Relaxed structures: Mg15Bi

One point defect at a time was put into Mg15Bi: Mg vacancy (site 4 of 5); N interstitial. The perfect cell has 32 atoms. Its lattice was held, and the atoms relaxed.

A neutral Mg vacancy (site 4 of 5) in Mg15Bi (P-6m2), 32-atom cell, relaxed in r2SCAN (VASP):
{"group": "Amm2", "cell": {"a": 20.627, "b": 6.398, "c": 11.082}, "sites": [["Bi", "2a", 0, 0, 0.9935], ["Bi", "2b", 0.5, 0, 0.0006], ["Mg", "2b", 0.5, 0, 0.5024], ["Mg", "4c", 0.125, 0, 0.6674], ["Mg", "4c", 0.1252, 0, 0.1694], ["Mg", "4c", 0.2468, 0, 0.5002], ["Mg", "4c", 0.2471, 0, 0.0001], ["Mg", "4c", 0.3719, 0, 0.1699], ["Mg", "4c", 0.3729, 0, 0.6674], ["Mg", "4d", 0, 0.2469, 0.7402], ["Mg", "4e", 0.5, 0.248, 0.7505], ["Mg", "8f", 0.1222, 0.2441, 0.4167], ["Mg", "8f", 0.2484, 0.25, 0.2512], ["Mg", "8f", 0.3714, 0.2463, 0.4169]]}

A neutral Mg vacancy (site 4 of 5) in Mg15Bi (P-6m2), 32-atom cell, relaxed in PBEsol (VASP):
{"group": "Amm2", "cell": {"a": 20.622, "b": 6.403, "c": 11.089}, "sites": [["Bi", "2a", 0, 0, 0.0004], ["Bi", "2b", 0.5, 0, 0.9949], ["Mg", "2a", 0, 0, 0.5022], ["Mg", "4c", 0.1268, 0, 0.6672], ["Mg", "4c", 0.128, 0, 0.1696], ["Mg", "4c", 0.253, 0, 0.9999], ["Mg", "4c", 0.2532, 0, 0.5003], ["Mg", "4c", 0.3748, 0, 0.1692], ["Mg", "4c", 0.3759, 0, 0.6668], ["Mg", "4d", 0, 0.248, 0.7502], ["Mg", "4e", 0.5, 0.2473, 0.7415], ["Mg", "8f", 0.1284, 0.2465, 0.4167], ["Mg", "8f", 0.2518, 0.2496, 0.7511], ["Mg", "8f", 0.3781, 0.2438, 0.4168]]}

A neutral N interstitial in Mg15Bi (P-6m2), 32-atom cell, relaxed in r2SCAN (VASP):
{"group": "P3m1", "cell": {"a": 6.398, "c": 20.627}, "sites": [["Bi", "1b", "1/3", "2/3", 0.2486], ["Bi", "1b", "1/3", "2/3", 0.7495], ["Mg", "1b", "1/3", "2/3", 0.0007], ["Mg", "1b", "1/3", "2/3", 0.4969], ["Mg", "1c", "2/3", "1/3", 0.1276], ["Mg", "1c", "2/3", "1/3", 0.3817], ["Mg", "1c", "2/3", "1/3", 0.6234], ["Mg", "1c", "2/3", "1/3", 0.8758], ["Mg", "3d", 0.1577, 0.3155, 0.3733], ["Mg", "3d", 0.1637, 0.3273, 0.1234], ["Mg", "3d", 0.1643, 0.3286, 0.8769], ["Mg", "3d", 0.1649, 0.3298, 0.6222], ["Mg", "3d", 0.3228, 0.1614, 0.2531], ["Mg", "3d", 0.3306, 0.1653, 0.5002], ["Mg", "3d", 0.3336, 0.1668, 0.0006], ["Mg", "3d", 0.3359, 0.1679, 0.7493], ["N", "1a", 0, 0, 0.3107]]}

A neutral N interstitial in Mg15Bi (P-6m2), 32-atom cell, relaxed in PBEsol (VASP):
{"group": "P3m1", "cell": {"a": 6.403, "c": 20.622}, "sites": [["Bi", "1b", "1/3", "2/3", 0.2485], ["Bi", "1b", "1/3", "2/3", 0.7495], ["Mg", "1b", "1/3", "2/3", 0.0009], ["Mg", "1b", "1/3", "2/3", 0.497], ["Mg", "1c", "2/3", "1/3", 0.128], ["Mg", "1c", "2/3", "1/3", 0.3808], ["Mg", "1c", "2/3", "1/3", 0.6237], ["Mg", "1c", "2/3", "1/3", 0.8756], ["Mg", "3d", 0.1585, 0.3171, 0.3733], ["Mg", "3d", 0.1637, 0.3275, 0.1236], ["Mg", "3d", 0.1644, 0.3289, 0.8769], ["Mg", "3d", 0.1649, 0.3298, 0.6224], ["Mg", "3d", 0.3234, 0.1617, 0.2527], ["Mg", "3d", 0.3308, 0.1654, 0.5], ["Mg", "3d", 0.3342, 0.1671, 0.0007], ["Mg", "3d", 0.3361, 0.1681, 0.7495], ["N", "1a", 0, 0, 0.3108]]}
